Relaxed structures: Ga2O3

In Ga2O3, a fraction x of the Ga atoms was replaced by Ti. Every composition used one cell of 10 atoms with 4 of these sites, and the atoms and the lattice relaxed.

Ga2O3 (R-3c), relaxed in r2SCAN (VASP):
{"group": "R-3c", "cell": {"a": 4.998, "c": 13.473}, "sites": [["Ga", "12c", 0, 0, 0.1448], ["O", "18e", 0, 0.3033, 0.75]]}

TiGaO3 (R3c), spin-polarized, relaxed in r2SCAN (VASP):
{"group": "R3c", "cell": {"a": 5.091, "c": 13.715}, "sites": [["Ga", "6a", 0, 0, 0.3554], ["O", "18b", 0.0333, 0.3577, 0.4157], ["Ti", "6a", 0, 0, 0.1476]]}

Ti3GaO6 (R3), spin-polarized, relaxed in r2SCAN (VASP) (doubtful: two programs disagree under PBEsol):
{"group": "R3", "cell": {"a": 5.079, "c": 13.977}, "sites": [["Ga", "3a", 0, 0, 0.6465], ["O", "9b", 0.0071, 0.3165, 0.2526], ["O", "9b", 0.0342, 0.6769, 0.415], ["Ti", "3a", 0, 0, 0.1519], ["Ti", "3a", 0, 0, 0.3502], ["Ti", "3a", 0, 0, 0.8485]]}

Ti2O3 (R-3c), relaxed in r2SCAN (VASP):
{"group": "R-3c", "cell": {"a": 5.103, "c": 13.804}, "sites": [["O", "18e", 0, 0.3144, 0.75], ["Ti", "12c", 0, 0, 0.1556]]}
